Trigonal Co3Pt3Fe2 from first principles

Co3Pt3Fe2 was modelled from Co3Pt3Ni2 (R3m; itself made from Co by substitution) by replacing Ni by Fe.

We optimised the atoms and lattice with plane-wave PBE, keeping the symmetry. We then ran r2SCAN on the result. For comparison we relaxed it with the machine-learned potential MACE-MPA-0.

Computing times, on virtual CPUs of a shared Intel Xeon (Granite Rapids) server
Method | k-points | One run
PBE | 15×15×15 | 2.5 min on 16 CPUs
r2SCAN | 15×15×15 | 3.8 min on 12 CPUs
MACE-MPA-0 | n/a | under 1 s on 1 CPU
One run is the wall time to compute the 8-atom cell from scratch, at fixed geometry with those k-points, plus any analysis of its bands, orbitals and charges, which differs between methods.

A machine-learned potential finds that this structure, once disturbed, distorts and gains at least 7 meV per atom. The density of states is a broadened average over interpolated bands, and can be 20% or more from the value at the Fermi level itself. The spins were started parallel, and another order may lie lower.

Formation energy (eV/atom): PBE gives 0.013, MACE-MPA-0 gives 0.018
Spin moment per atom (μB): PBE gives 1.49, r2SCAN gives 1.58
Volume per atom (Å³): PBE gives 13.33, MACE-MPA-0 gives 13.39
Bulk modulus (GPa): MACE-MPA-0 gives 192
Density of states at E_F (states/eV per atom): PBE gives 1.04, r2SCAN gives 0.80

It has no band gap in PBE, and the states at the Fermi level are mainly Co d, Pt d and Fe d.

At 0 K, MACE-MPA-0 finds no imaginary vibration at the zone centre.

The crystal is trigonal, R3m (No. 160, hexagonal axes), with a = 2.700 Å, c = 50.670 Å. Its sites are Co 3a (0, 0, 0.5025), 3a (0, 0, 0.2548), 3a (0, 0, 0.6258); Fe 3a (0, 0, 0.9969), 3a (0, 0, 0.3693); Pt 3a (0, 0, 0.7448), 3a (0, 0, 0.1275), 3a (0, 0, 0.8784).